Relaxed structures: CoCuSi2

In CoCuSi2, one Co atom in 8 was replaced by Al, Ni or Pd. All runs used one cell of 32 atoms, in which the atoms and the lattice relaxed.

Al substituting for Co in CoCuSi2 (Pmc21), 1 in 8, relaxed in PBEsol:
32
Lattice="0 5.6952 5.1162 0 -5.6667 5.0852 6.8797 -0.0142 -5.1007" pbc="T T T"
Si 5.036 0.874 -0.807
Cu 5.096 -2.434 -0.028
Cu 5.157 3.175 -0.046
Co 3.413 -0.387 0.07
Si 3.391 1.772 0.898
Si 1.799 -0.949 1.63
Si 5.149 -0.757 1.633
Si 5.081 4.732 1.646
Cu 1.754 -3.241 2.522
Cu 5.175 -3.158 2.51
Cu 5.126 2.44 2.537
Cu 1.705 2.523 2.526
Co 3.488 -5.317 2.609
Co 3.392 0.364 2.625
Al 0 0.458 2.638
Si 3.451 -1.772 3.407
Si 3.428 3.909 3.422
Si 0 -1.931 3.483
Si 1.732 -4.917 4.156
Si 5.147 0.764 4.172
Si 1.843 0.888 4.294
Cu 1.784 -2.42 5.073
Co 0 -0.288 5.071
Cu 1.723 3.189 5.055
Co 3.466 -0.373 5.171
Co 0 5.395 5.233
Si 0 -3.73 5.768
Si 0 1.808 5.97
Si 3.489 1.786 5.999
Si 1.731 -0.742 6.734
Co 0 0.383 7.706
Si 0 -1.73 8.538

Ni substituting for Co in CoCuSi2 (Pmc21), 1 in 8, relaxed in PBEsol:
32
Lattice="0 5.6118 5.141 0 -5.61 5.139 6.7601 -0.0009 -5.14" pbc="T T T"
Si 5.052 0.81 -0.897
Cu 5.058 -2.438 -0.019
Cu 5.076 3.159 -0.037
Co 3.374 -0.368 0.063
Si 3.375 1.764 0.887
Si 1.701 -0.824 1.641
Si 5.059 4.787 1.642
Si 5.066 -0.787 1.653
Cu 1.692 -3.17 2.543
Cu 5.076 -3.163 2.543
Cu 1.684 2.448 2.544
Cu 5.068 2.441 2.544
Co 3.397 -5.246 2.633
Ni 0 0.382 2.637
Co 3.363 0.365 2.634
Si 3.38 -1.761 3.447
Si 3.381 3.85 3.448
Si 0 -1.795 3.47
Si 1.691 -4.812 4.223
Si 1.709 0.811 4.243
Si 5.07 0.799 4.224
Cu 1.702 -2.437 5.121
Cu 1.684 3.16 5.103
Co 0 -0.369 5.191
Co 3.386 -0.367 5.203
Co 0 5.245 5.216
Si 0 -3.827 5.992
Si 0 1.754 6.009
Si 3.385 1.765 6.027
Si 1.694 -0.786 6.793
Co 0 0.375 7.773
Si 0 -1.748 8.583

Pd substituting for Co in CoCuSi2 (Pmc21), 1 in 8, relaxed in PBEsol:
32
Lattice="0 5.6425 5.1823 0 -5.6367 5.176 6.7778 -0.0029 -5.1792" pbc="T T T"
Si 5.034 0.856 -0.852
Cu 5.082 3.165 -0.05
Cu 5.033 -2.439 -0.012
Co 3.383 -0.371 0.062
Si 3.37 1.762 0.907
Si 1.758 -0.889 1.622
Si 5.019 4.751 1.625
Si 5.075 -0.782 1.67
Cu 1.71 -3.19 2.568
Cu 5.067 -3.146 2.559
Pd 0 0.396 2.639
Cu 5.068 2.449 2.571
Cu 1.711 2.494 2.562
Co 3.418 -5.268 2.655
Co 3.36 0.371 2.658
Si 3.381 -1.753 3.475
Si 3.397 3.887 3.478
Si 0 -1.889 3.575
Si 1.705 -4.849 4.24
Si 5.073 0.791 4.243
Si 1.744 0.859 4.327
Cu 1.696 3.168 5.129
Cu 1.745 -2.437 5.168
Co 3.395 -0.368 5.241
Co 0 5.273 5.224
Co 0 -0.368 5.255
Si 0 -3.8 5.939
Si 0 1.77 6.064
Si 3.408 1.765 6.087
Si 1.703 -0.78 6.849
Co 0 0.386 7.829
Si 0 -1.748 8.634
